CdPbSb2 (P-4m2)

This crystal was built from CdSnSb2 (P-4m2; itself made from InBi by substitution) by replacing Sn by Pb.

Method
The geometry is from rev-vdW-DF2 (VASP, 500 eV cutoff) under symmetry constraints.

Computing times, on virtual CPUs of a shared server
Method | k-points | One run
rev-vdW-DF2 (VASP) | 8×8×8 | 1.7 min on 1 CPU
r2SCAN+rVV10 (VASP) | 8×8×8 | 2.8 min on 2 CPUs
One run is the wall time to compute the 4-atom cell from scratch, at fixed geometry with those k-points, plus any analysis of its bands, orbitals and charges, which differs between methods.

A machine-learned potential finds that this structure, once disturbed, distorts and gains at least 36 meV per atom. The density of states is a broadened average over interpolated bands, and can be 20% or more from the value at the Fermi level itself. The Fermi velocity is from interpolated bands, which at times puts it 10 to 20% too low. The k-mesh alone can make changes of about 3% in the density of states, so its trend here is hardly resolved.

Structure
The crystal is tetragonal (P-4m2). Its primitive cell in JSON:
{"lattice_angstrom": [[4.9585, 0.0, 0.0], [0.0, 4.9585, 0.0], [0.0, 0.0, 4.6143]], "species": ["Cd", "Pb", "Sb", "Sb"], "fractional": [[0.5, 0.5, 0.0], [0.0, 0.0, 0.0], [0.5, 0.0, 0.4179], [0.0, 0.5, 0.5821]]}

Properties
Property | rev-vdW-DF2
Formation energy (eV/atom) | 0.101
Volume per atom (Å³) | 28.36
Density of states at E_F (states/eV per atom) | 0.48
Highest phonon at Γ (cm⁻¹) | 107
Mean Fermi velocity (10⁵ m/s) | 6.0

It has no band gap in rev-vdW-DF2.

Stability
At 0 K, rev-vdW-DF2 finds a vibration that is very soft or unstable. In rev-vdW-DF2 it is unstable against its elements.